Relaxed structures: MgCd2Zn3Se6

One point defect at a time was put into MgCd2Zn3Se6: Se vacancy (site 2 of 6); Cd vacancy (site 2 of 2). The perfect cell has 36 atoms. Its lattice was held, and the atoms relaxed.

A neutral Se vacancy (site 2 of 6) in MgCd2Zn3Se6 (P3m1), 36-atom cell, relaxed in r2SCAN (VASP):
{"group": "P31m", "cell": {"a": 7.162, "c": 20.506}, "sites": [["Cd", "1a", 0, 0, 0.3347], ["Cd", "2b", "1/3", "2/3", 0.335], ["Cd", "3c", 0, 0.748, 0.8357], ["Mg", "3c", 0, 0.6643, 0.1607], ["Se", "1a", 0, 0, 0.2027], ["Se", "1a", 0, 0, 0.5418], ["Se", "2b", "1/3", "2/3", 0.2042], ["Se", "2b", "1/3", "2/3", 0.5459], ["Se", "2b", "1/3", "2/3", 0.8703], ["Se", "3c", 0, 0.6634, 0.0326], ["Se", "3c", 0, 0.6664, 0.3864], ["Se", "3c", 0, 0.6719, 0.704], ["Zn", "1a", 0, 0, 0.0184], ["Zn", "1a", 0, 0, 0.6621], ["Zn", "2b", "1/3", "2/3", 0.6687], ["Zn", "2b", "1/3", "2/3", 0.9871], ["Zn", "3c", 0, 0.6646, 0.5082]]}

A neutral Se vacancy (site 2 of 6) in MgCd2Zn3Se6 (P3m1), 36-atom cell, relaxed in PBEsol (VASP):
{"group": "P31m", "cell": {"a": 7.125, "c": 20.396}, "sites": [["Cd", "1a", 0, 0, 0.3354], ["Cd", "2b", "1/3", "2/3", 0.3351], ["Cd", "3c", 0, 0.7483, 0.8361], ["Mg", "3c", 0, 0.6652, 0.1602], ["Se", "1a", 0, 0, 0.2041], ["Se", "1a", 0, 0, 0.542], ["Se", "2b", "1/3", "2/3", 0.2049], ["Se", "2b", "1/3", "2/3", 0.5467], ["Se", "2b", "1/3", "2/3", 0.8691], ["Se", "3c", 0, 0.6629, 0.0312], ["Se", "3c", 0, 0.666, 0.3867], ["Se", "3c", 0, 0.6726, 0.7048], ["Zn", "1a", 0, 0, 0.0147], ["Zn", "1a", 0, 0, 0.6623], ["Zn", "2b", "1/3", "2/3", 0.6697], ["Zn", "2b", "1/3", "2/3", 0.9865], ["Zn", "3c", 0, 0.6642, 0.5084]]}

A neutral Cd vacancy (site 2 of 2) in MgCd2Zn3Se6 (P3m1), 36-atom cell, spin-polarized, relaxed in r2SCAN (VASP):
{"group": "P31m", "cell": {"a": 7.162, "c": 20.506}, "sites": [["Cd", "2b", "1/3", "2/3", 0.3399], ["Cd", "3c", 0, 0.666, 0.8284], ["Mg", "3c", 0, 0.6722, 0.1685], ["Se", "1a", 0, 0, 0.2112], ["Se", "1a", 0, 0, 0.5425], ["Se", "1a", 0, 0, 0.8809], ["Se", "2b", "1/3", "2/3", 0.2093], ["Se", "2b", "1/3", "2/3", 0.5387], ["Se", "2b", "1/3", "2/3", 0.8816], ["Se", "3c", 0, 0.6653, 0.6988], ["Se", "3c", 0, 0.6669, 0.0395], ["Se", "3c", 0, 0.7027, 0.3817], ["Zn", "1a", 0, 0, 0.0023], ["Zn", "1a", 0, 0, 0.6617], ["Zn", "2b", "1/3", "2/3", 0.0029], ["Zn", "2b", "1/3", "2/3", 0.6589], ["Zn", "3c", 0, 0.67, 0.4994]]}

A neutral Cd vacancy (site 2 of 2) in MgCd2Zn3Se6 (P3m1), 36-atom cell, spin-polarized, relaxed in PBEsol (VASP):
{"group": "P31m", "cell": {"a": 7.125, "c": 20.396}, "sites": [["Cd", "2b", "1/3", "2/3", 0.3404], ["Cd", "3c", 0, 0.6655, 0.8279], ["Mg", "3c", 0, 0.6781, 0.1694], ["Se", "1a", 0, 0, 0.2189], ["Se", "1a", 0, 0, 0.542], ["Se", "1a", 0, 0, 0.8801], ["Se", "2b", "1/3", "2/3", 0.2101], ["Se", "2b", "1/3", "2/3", 0.538], ["Se", "2b", "1/3", "2/3", 0.8812], ["Se", "3c", 0, 0.6652, 0.6985], ["Se", "3c", 0, 0.6675, 0.0392], ["Se", "3c", 0, 0.7073, 0.3807], ["Zn", "1a", 0, 0, 0.0018], ["Zn", "1a", 0, 0, 0.6615], ["Zn", "2b", "1/3", "2/3", 0.003], ["Zn", "2b", "1/3", "2/3", 0.6586], ["Zn", "3c", 0, 0.6701, 0.4986]]}
